Relaxed structures: Cs2GeI6

Films of Cs2GeI6 with (111) faces were cut to different thicknesses. Each has the bulk's composition, and bare surfaces. The in-plane lattice was held at the bulk's, and all atoms relaxed.

The (111) surface of Cs2GeI6 (Fm-3m), 6.5 Å film, relaxed in PBEsol (GPAW):
9
Lattice="8.0073 0 0 -4.0037 6.9345 0 0 0 16.2699" pbc="T T F"
I 4.004 0.033 6.544
I 2.03 3.451 6.544
I 5.977 3.451 6.544
Cs 0 0 6.664
Ge 4.004 2.312 8.135
Cs 0 4.623 9.606
I 2.03 1.172 9.726
I 5.977 1.172 9.726
I 4.004 4.59 9.726

The (111) surface of Cs2GeI6 (Fm-3m), 13.1 Å film, relaxed in PBEsol (GPAW):
18
Lattice="8.0073 0 0 -4.0037 6.9345 0 0 0 22.8096" pbc="T T F"
I 4.004 0.03 6.554
I 2.028 3.452 6.554
I 5.979 3.452 6.554
Cs 0 0 6.696
Ge 4.004 2.312 8.093
I 2.063 1.191 9.737
I 5.944 1.191 9.737
I 4.004 4.553 9.737
Cs 0 4.623 9.762
Cs 4.004 2.312 13.047
I 0 2.382 13.072
I -1.941 5.744 13.072
I 1.941 5.744 13.072
Ge 0 4.623 14.717
Cs 0 0 16.114
I -1.976 3.482 16.256
I 1.976 3.482 16.256
I 0 6.904 16.256

The (111) surface of Cs2GeI6 (Fm-3m), 19.6 Å film, relaxed in PBEsol (GPAW):
27
Lattice="8.0073 0 0 -4.0037 6.9345 0 0 0 29.3494" pbc="T T F"
I 4.004 0.022 6.539
I 2.021 3.456 6.539
I 5.986 3.456 6.539
Cs 0 0 6.67
Ge 4.004 2.312 8.072
I 2.056 1.187 9.719
I 5.952 1.187 9.719
I 4.004 4.561 9.719
Cs 0 4.623 9.751
Cs 4.004 2.312 13.025
I 0 2.37 13.08
I -1.951 5.75 13.08
I 1.951 5.75 13.08
Ge 0 4.623 14.675
Cs 0 0 16.325
I -1.951 3.496 16.269
I 1.951 3.496 16.269
I 0 6.876 16.269
I 1.948 1.125 19.63
I 6.059 1.125 19.63
Cs 0 4.623 19.599
I 4.004 4.685 19.63
Ge 0 0 21.277
Cs 4.004 2.312 22.679
I 0 2.289 22.811
I -2.021 5.79 22.811
I 2.021 5.79 22.811
